Relaxed structures: TiMoCo6

Hydrostatic pressure was applied to TiMoCo6. The atoms and the lattice relaxed at each pressure.

TiMoCo6 (P-6m2), at 4 GPa, relaxed in r2SCAN (VASP):
{"group": "P-6m2", "cell": {"a": 5.013, "c": 4.036}, "sites": [["Co", "3j", 0.1609, 0.3219, 0], ["Co", "3k", 0.318, 0.159, 0.5], ["Mo", "1d", "1/3", "2/3", 0.5], ["Ti", "1e", "2/3", "1/3", 0]]}

TiMoCo6 (P-6m2), at 4 GPa, relaxed in PBEsol (VASP):
{"group": "P-6m2", "cell": {"a": 4.991, "c": 4.015}, "sites": [["Co", "3j", 0.161, 0.322, 0], ["Co", "3k", 0.3191, 0.1596, 0.5], ["Mo", "1d", "1/3", "2/3", 0.5], ["Ti", "1e", "2/3", "1/3", 0]]}

TiMoCo6 (P-6m2), at 8 GPa, relaxed in r2SCAN (VASP):
{"group": "P-6m2", "cell": {"a": 4.99, "c": 4.019}, "sites": [["Co", "3j", 0.1609, 0.3219, 0], ["Co", "3k", 0.3184, 0.1592, 0.5], ["Mo", "1d", "1/3", "2/3", 0.5], ["Ti", "1e", "2/3", "1/3", 0]]}

TiMoCo6 (P-6m2), at 8 GPa, relaxed in PBEsol (VASP):
{"group": "P-6m2", "cell": {"a": 4.968, "c": 3.998}, "sites": [["Co", "3j", 0.161, 0.322, 0], ["Co", "3k", 0.3195, 0.1598, 0.5], ["Mo", "1d", "1/3", "2/3", 0.5], ["Ti", "1e", "2/3", "1/3", 0]]}

TiMoCo6 (P-6m2), at 16 GPa, relaxed in r2SCAN (VASP):
{"group": "P-6m2", "cell": {"a": 4.947, "c": 3.987}, "sites": [["Co", "3j", 0.161, 0.3219, 0], ["Co", "3k", 0.3191, 0.1596, 0.5], ["Mo", "1d", "1/3", "2/3", 0.5], ["Ti", "1e", "2/3", "1/3", 0]]}

TiMoCo6 (P-6m2), at 16 GPa, relaxed in PBEsol (VASP):
{"group": "P-6m2", "cell": {"a": 4.926, "c": 3.967}, "sites": [["Co", "3j", 0.161, 0.3221, 0], ["Co", "3k", 0.3202, 0.1601, 0.5], ["Mo", "1d", "1/3", "2/3", 0.5], ["Ti", "1e", "2/3", "1/3", 0]]}
